Relaxed structures: InGaPSb

In InGaPSb, every P atom was replaced by N or As. Each began in the structure of InGaPSb, and the atoms and the lattice relaxed within its symmetry.

InGaAsSb (R3m), held on the lattice of InGaPSb, relaxed in PBEsol (VASP):
{"group": "R3m", "cell": {"a": 4.239, "c": 20.74}, "sites": [["As", "3a", 0, 0, 0.6207], ["Ga", "3a", 0, 0, 0.5043], ["In", "3a", 0, 0, 0.9958], ["Sb", "3a", 0, 0, 0.1292]]}
